Relaxed structures: TiCo2Pd

In TiCo2Pd, every Co atom was replaced by Fe or Pt. Each began in the structure of TiCo2Pd, and the atoms and the lattice relaxed within its symmetry.

TiPt2Pd (P4mm), held on the lattice of TiCo2Pd, spin-polarized, relaxed in PBE:
{"group": "P4mm", "cell": {"a": 2.764, "c": 6.98}, "sites": [["Pd", "1b", 0.5, 0.5, 0.2632], ["Pt", "1a", 0, 0, 0.0044], ["Pt", "1b", 0.5, 0.5, 0.7354], ["Ti", "1a", 0, 0, 0.497]]}
